Relaxed structures: GeSnSe4

In a sheet of GeSnSe4, every Se atom was replaced by S or Te. Each began in the structure of GeSnSe4, and the atoms and the in-plane lattice relaxed within its symmetry.

A sheet of GeSnS4, relaxed in PBEsol (GPAW):
6
Lattice="6.1089 0 0 0 3.5204 0 0 0 15.96" pbc="T T F"
S 1.933 0 6.53
S 5.176 1.76 6.566
Ge 0 0 7.98
Sn 3.054 1.76 7.98
S 4.176 0 9.43
S 0.933 1.76 9.394

A sheet of GeSnTe4, unstable to distortion according to a learned potential, relaxed in PBEsol (GPAW):
6
Lattice="6.8197 0 0 0 3.8801 0 0 0 16.3991" pbc="T T F"
Te 2.187 0 6.421
Te 5.756 1.94 6.478
Ge 0 0 8.2
Sn 3.41 1.94 8.2
Te 1.064 1.94 9.921
Te 4.633 0 9.979

A sheet of GeSnS4, held on the lattice of GeSnSe4, relaxed in PBEsol (GPAW):
6
Lattice="6.3873 0 0 0 3.692 0 0 0 16.1126" pbc="T T F"
S 2.022 0 6.668
S 5.411 1.846 6.689
Ge 0 0 8.056
Sn 3.194 1.846 8.056
S 4.366 0 9.445
S 0.977 1.846 9.424
